Relaxed structures: Fe3CoNi12

In Fe3CoNi12, every Co atom was replaced by Mn, Pd or Pt. Each began in the structure of Fe3CoNi12, and the atoms and the lattice relaxed within its symmetry.

Fe3CoNi12 (P4/mmm), spin-polarized, relaxed in r2SCAN+rVV10:
{"group": "P4/mmm", "cell": {"a": 3.489, "c": 14.054}, "sites": [["Co", "1b", 0, 0, 0.5], ["Fe", "1a", 0, 0, 0], ["Fe", "2g", 0, 0, 0.2502], ["Ni", "1c", 0.5, 0.5, 0], ["Ni", "1d", 0.5, 0.5, 0.5], ["Ni", "2h", 0.5, 0.5, 0.2505], ["Ni", "4i", 0, 0.5, 0.1252], ["Ni", "4i", 0, 0.5, 0.3752]]}

Fe3CoNi12 (P4/mmm), spin-polarized, relaxed in HSE06:
{"group": "P4/mmm", "cell": {"a": 3.54, "c": 14.318}, "sites": [["Co", "1b", 0, 0, 0.5], ["Fe", "1a", 0, 0, 0], ["Fe", "2g", 0, 0, 0.2504], ["Ni", "1c", 0.5, 0.5, 0], ["Ni", "1d", 0.5, 0.5, 0.5], ["Ni", "2h", 0.5, 0.5, 0.2476], ["Ni", "4i", 0, 0.5, 0.1242], ["Ni", "4i", 0, 0.5, 0.3721]]}

Fe3CoNi12 (P4/mmm), spin-polarized, relaxed in HISS:
{"group": "P4/mmm", "cell": {"a": 3.529, "c": 14.361}, "sites": [["Co", "1b", 0, 0, 0.5], ["Fe", "1a", 0, 0, 0], ["Fe", "2g", 0, 0, 0.2504], ["Ni", "1c", 0.5, 0.5, 0], ["Ni", "1d", 0.5, 0.5, 0.5], ["Ni", "2h", 0.5, 0.5, 0.2469], ["Ni", "4i", 0, 0.5, 0.124], ["Ni", "4i", 0, 0.5, 0.3716]]}

Fe3MnNi12 (P4/mmm), spin-polarized, relaxed in HISS:
{"group": "P4/mmm", "cell": {"a": 3.551, "c": 14.295}, "sites": [["Fe", "1a", 0, 0, 0], ["Fe", "2g", 0, 0, 0.2502], ["Mn", "1b", 0, 0, 0.5], ["Ni", "1c", 0.5, 0.5, 0], ["Ni", "1d", 0.5, 0.5, 0.5], ["Ni", "2h", 0.5, 0.5, 0.2468], ["Ni", "4i", 0, 0.5, 0.1239], ["Ni", "4i", 0, 0.5, 0.3712]]}

Fe3PdNi12 (P4/mmm), spin-polarized, relaxed in r2SCAN+rVV10:
{"group": "P4/mmm", "cell": {"a": 3.53, "c": 14.043}, "sites": [["Fe", "1a", 0, 0, 0], ["Fe", "2g", 0, 0, 0.2479], ["Ni", "1c", 0.5, 0.5, 0], ["Ni", "1d", 0.5, 0.5, 0.5], ["Ni", "2h", 0.5, 0.5, 0.2461], ["Ni", "4i", 0, 0.5, 0.1232], ["Ni", "4i", 0, 0.5, 0.3681], ["Pd", "1b", 0, 0, 0.5]]}

Fe3PdNi12 (P4/mmm), spin-polarized, relaxed in HSE06:
{"group": "P4/mmm", "cell": {"a": 3.589, "c": 14.25}, "sites": [["Fe", "1a", 0, 0, 0], ["Fe", "2g", 0, 0, 0.2474], ["Ni", "1c", 0.5, 0.5, 0], ["Ni", "1d", 0.5, 0.5, 0.5], ["Ni", "2h", 0.5, 0.5, 0.2457], ["Ni", "4i", 0, 0.5, 0.1231], ["Ni", "4i", 0, 0.5, 0.3682], ["Pd", "1b", 0, 0, 0.5]]}

Fe3PtNi12 (P4/mmm), spin-polarized, relaxed in PBEsol:
{"group": "P4/mmm", "cell": {"a": 3.522, "c": 14.034}, "sites": [["Fe", "1a", 0, 0, 0], ["Fe", "2g", 0, 0, 0.2466], ["Ni", "1c", 0.5, 0.5, 0], ["Ni", "1d", 0.5, 0.5, 0.5], ["Ni", "2h", 0.5, 0.5, 0.2454], ["Ni", "4i", 0, 0.5, 0.1227], ["Ni", "4i", 0, 0.5, 0.3671], ["Pt", "1b", 0, 0, 0.5]]}

Fe3PtNi12 (P4/mmm), spin-polarized, relaxed in r2SCAN+rVV10:
{"group": "P4/mmm", "cell": {"a": 3.536, "c": 14.053}, "sites": [["Fe", "1a", 0, 0, 0], ["Fe", "2g", 0, 0, 0.2468], ["Ni", "1c", 0.5, 0.5, 0], ["Ni", "1d", 0.5, 0.5, 0.5], ["Ni", "2h", 0.5, 0.5, 0.2458], ["Ni", "4i", 0, 0.5, 0.123], ["Ni", "4i", 0, 0.5, 0.3678], ["Pt", "1b", 0, 0, 0.5]]}

Fe3PtNi12 (P4/mmm), spin-polarized, relaxed in HSE06:
{"group": "P4/mmm", "cell": {"a": 3.618, "c": 14.044}, "sites": [["Fe", "1a", 0, 0, 0], ["Fe", "2g", 0, 0, 0.2489], ["Ni", "1c", 0.5, 0.5, 0], ["Ni", "1d", 0.5, 0.5, 0.5], ["Ni", "2h", 0.5, 0.5, 0.2468], ["Ni", "4i", 0, 0.5, 0.1237], ["Ni", "4i", 0, 0.5, 0.3694], ["Pt", "1b", 0, 0, 0.5]]}
